Relaxed structures: Al6BAs7

In Al6BAs7, one Al atom in 24 (site 2 of 6) was replaced by Zn, Ga or Pb. All runs used one cell of 56 atoms, in which the atoms and the lattice relaxed.

Zn substituting for Al (site 2 of 6) in Al6BAs7 (R3m), 1 in 24, spin-polarized, relaxed in r2SCAN:
{"group": "R3m", "cell": {"a": 7.856, "c": 67.981}, "sites": [["Al", "3a", 0, 0, 0.0029], ["Al", "3a", 0, 0, 0.1412], ["Al", "3a", 0, 0, 0.4256], ["Al", "3a", 0, 0, 0.572], ["Al", "3a", 0, 0, 0.8563], ["Al", "9b", 0.0003, 0.5002, 0.141], ["Al", "9b", 0.0013, 0.5006, 0.5721], ["Al", "9b", 0.002, 0.501, 0.0031], ["Al", "9b", 0.1667, 0.3335, 0.1899], ["Al", "9b", 0.1668, 0.3335, 0.759], ["Al", "9b", 0.1675, 0.335, 0.6208], ["As", "3a", 0, 0, 0.0393], ["As", "3a", 0, 0, 0.1772], ["As", "3a", 0, 0, 0.3237], ["As", "3a", 0, 0, 0.4616], ["As", "3a", 0, 0, 0.6081], ["As", "3a", 0, 0, 0.7463], ["As", "3a", 0, 0, 0.8922], ["As", "9b", 0.0001, 0.5001, 0.8926], ["As", "9b", 0.0003, 0.5001, 0.7461], ["As", "9b", 0.0005, 0.5003, 0.177], ["As", "9b", 0.0006, 0.5003, 0.3236], ["As", "9b", 0.1668, 0.3335, 0.795], ["As", "9b", 0.1673, 0.3346, 0.3727], ["As", "9b", 0.1674, 0.3347, 0.9412], ["B", "3a", 0, 0, 0.7158], ["B", "9b", 0.0003, 0.5002, 0.7156], ["Zn", "3a", 0, 0, 0.2882]]}

Zn substituting for Al (site 2 of 6) in Al6BAs7 (R3m), 1 in 24, spin-polarized, relaxed in PBEsol:
{"group": "R3m", "cell": {"a": 7.835, "c": 67.996}, "sites": [["Al", "3a", 0, 0, 0.003], ["Al", "3a", 0, 0, 0.1412], ["Al", "3a", 0, 0, 0.4255], ["Al", "3a", 0, 0, 0.5721], ["Al", "3a", 0, 0, 0.8563], ["Al", "9b", 0.0004, 0.5002, 0.141], ["Al", "9b", 0.0015, 0.5007, 0.5722], ["Al", "9b", 0.0024, 0.5012, 0.0032], ["Al", "9b", 0.1667, 0.3335, 0.19], ["Al", "9b", 0.1668, 0.3335, 0.759], ["Al", "9b", 0.1679, 0.3358, 0.6209], ["As", "3a", 0, 0, 0.0394], ["As", "3a", 0, 0, 0.1771], ["As", "3a", 0, 0, 0.3236], ["As", "3a", 0, 0, 0.4614], ["As", "3a", 0, 0, 0.6082], ["As", "3a", 0, 0, 0.7461], ["As", "3a", 0, 0, 0.8922], ["As", "9b", 0.0003, 0.5001, 0.8926], ["As", "9b", 0.0003, 0.5001, 0.7459], ["As", "9b", 0.0006, 0.5003, 0.177], ["As", "9b", 0.0007, 0.5004, 0.3236], ["As", "9b", 0.1668, 0.3336, 0.7949], ["As", "9b", 0.1672, 0.3345, 0.3728], ["As", "9b", 0.1684, 0.3368, 0.9413], ["B", "3a", 0, 0, 0.7157], ["B", "9b", 0.0003, 0.5001, 0.7155], ["Zn", "3a", 0, 0, 0.2883]]}

Ga substituting for Al (site 2 of 6) in Al6BAs7 (R3m), 1 in 24, relaxed in r2SCAN:
{"group": "R3m", "cell": {"a": 7.873, "c": 67.76}, "sites": [["Al", "3a", 0, 0, 0.0029], ["Al", "3a", 0, 0, 0.141], ["Al", "3a", 0, 0, 0.4256], ["Al", "3a", 0, 0, 0.572], ["Al", "3a", 0, 0, 0.8566], ["Al", "9b", 0, 0.5, 0.4255], ["Al", "9b", 0, 0.5, 0.8565], ["Al", "9b", 0.0004, 0.5002, 0.2875], ["Al", "9b", 0.1667, 0.3333, 0.3362], ["Al", "9b", 0.1667, 0.3334, 0.4744], ["Al", "9b", 0.1668, 0.3336, 0.9054], ["As", "3a", 0, 0, 0.0393], ["As", "3a", 0, 0, 0.1772], ["As", "3a", 0, 0, 0.3237], ["As", "3a", 0, 0, 0.4617], ["As", "3a", 0, 0, 0.6082], ["As", "3a", 0, 0, 0.7462], ["As", "3a", 0, 0, 0.8927], ["As", "9b", 0, 0.5, 0.4617], ["As", "9b", 0.0003, 0.5001, 0.0393], ["As", "9b", 0.0006, 0.5003, 0.6082], ["As", "9b", 0.1667, 0.3333, 0.226], ["As", "9b", 0.1667, 0.3334, 0.657], ["As", "9b", 0.1667, 0.3334, 0.0795], ["As", "9b", 0.1667, 0.3334, 0.5105], ["B", "3a", 0, 0, 0.7155], ["B", "9b", 0.1667, 0.3335, 0.0489], ["Ga", "3a", 0, 0, 0.2875]]}

Ga substituting for Al (site 2 of 6) in Al6BAs7 (R3m), 1 in 24, relaxed in PBEsol:
{"group": "R3m", "cell": {"a": 7.857, "c": 67.759}, "sites": [["Al", "3a", 0, 0, 0.0031], ["Al", "3a", 0, 0, 0.141], ["Al", "3a", 0, 0, 0.4255], ["Al", "3a", 0, 0, 0.5721], ["Al", "3a", 0, 0, 0.8566], ["Al", "9b", 0, 0.5, 0.4254], ["Al", "9b", 0, 0.5, 0.8565], ["Al", "9b", 0.0001, 0.5001, 0.0031], ["Al", "9b", 0.0004, 0.5002, 0.2876], ["Al", "9b", 0.1667, 0.3334, 0.4743], ["Al", "9b", 0.1668, 0.3337, 0.9054], ["As", "3a", 0, 0, 0.0395], ["As", "3a", 0, 0, 0.1771], ["As", "3a", 0, 0, 0.3237], ["As", "3a", 0, 0, 0.4616], ["As", "3a", 0, 0, 0.6082], ["As", "3a", 0, 0, 0.7459], ["As", "3a", 0, 0, 0.8927], ["As", "9b", 0, 0.5, 0.8927], ["As", "9b", 0.0001, 0.5, 0.4616], ["As", "9b", 0.0003, 0.5001, 0.6082], ["As", "9b", 0.0004, 0.5002, 0.0394], ["As", "9b", 0.1667, 0.3333, 0.6571], ["As", "9b", 0.1667, 0.3334, 0.0793], ["As", "9b", 0.1667, 0.3334, 0.5105], ["B", "3a", 0, 0, 0.7154], ["B", "9b", 0.1668, 0.3335, 0.0488], ["Ga", "3a", 0, 0, 0.2876]]}

Pb substituting for Al (site 2 of 6) in Al6BAs7 (R3m), 1 in 24, spin-polarized, relaxed in r2SCAN:
{"group": "R3m", "cell": {"a": 7.91, "c": 68.153}, "sites": [["Al", "3a", 0, 0, 0.0034], ["Al", "3a", 0, 0, 0.1411], ["Al", "3a", 0, 0, 0.4251], ["Al", "3a", 0, 0, 0.5717], ["Al", "3a", 0, 0, 0.8551], ["Al", "9b", 0.0013, 0.5006, 0.1406], ["Al", "9b", 0.0017, 0.5009, 0.2876], ["Al", "9b", 0.0033, 0.5017, 0.5707], ["Al", "9b", 0.1671, 0.3342, 0.1894], ["Al", "9b", 0.1671, 0.3343, 0.7591], ["Al", "9b", 0.1714, 0.3428, 0.3376], ["As", "3a", 0, 0, 0.0396], ["As", "3a", 0, 0, 0.1772], ["As", "3a", 0, 0, 0.3295], ["As", "3a", 0, 0, 0.4612], ["As", "3a", 0, 0, 0.608], ["As", "3a", 0, 0, 0.7471], ["As", "3a", 0, 0, 0.8908], ["As", "9b", 0.001, 0.5005, 0.7463], ["As", "9b", 0.0018, 0.5009, 0.1766], ["As", "9b", 0.0262, 0.5131, 0.6065], ["As", "9b", 0.1669, 0.3338, 0.657], ["As", "9b", 0.1671, 0.3343, 0.7951], ["As", "9b", 0.1672, 0.3344, 0.2256], ["As", "9b", 0.1696, 0.3391, 0.3736], ["B", "3a", 0, 0, 0.7167], ["B", "9b", 0.0028, 0.5014, 0.7157], ["Pb", "3a", 0, 0, 0.2891]]}

Pb substituting for Al (site 2 of 6) in Al6BAs7 (R3m), 1 in 24, spin-polarized, relaxed in PBEsol:
{"group": "R3m", "cell": {"a": 7.89, "c": 68.144}, "sites": [["Al", "3a", 0, 0, 0.145], ["Al", "3a", 0, 0, 0.4282], ["Al", "3a", 0, 0, 0.575], ["Al", "3a", 0, 0, 0.8589], ["Al", "3a", 0, 0, 0.9964], ["Al", "9b", 0.001, 0.5005, 0.1439], ["Al", "9b", 0.0011, 0.5006, 0.5743], ["Al", "9b", 0.0097, 0.5049, 0.9955], ["Al", "9b", 0.1674, 0.3348, 0.1928], ["Al", "9b", 0.1679, 0.3357, 0.0455], ["Al", "9b", 0.1684, 0.3368, 0.7626], ["As", "3a", 0, 0, 0.1092], ["As", "3a", 0, 0, 0.2531], ["As", "3a", 0, 0, 0.392], ["As", "3a", 0, 0, 0.539], ["As", "3a", 0, 0, 0.6707], ["As", "3a", 0, 0, 0.8228], ["As", "3a", 0, 0, 0.9601], ["As", "9b", 0.0007, 0.5004, 0.6762], ["As", "9b", 0.0011, 0.5006, 0.5383], ["As", "9b", 0.0012, 0.5006, 0.1077], ["As", "9b", 0.0051, 0.5025, 0.9595], ["As", "9b", 0.1672, 0.3343, 0.5873], ["As", "9b", 0.1677, 0.3354, 0.1568], ["As", "9b", 0.1801, 0.3603, 0.7268], ["B", "3a", 0, 0, 0.2834], ["B", "9b", 0.1678, 0.3355, 0.6178], ["Pb", "3a", 0, 0, 0.7109]]}
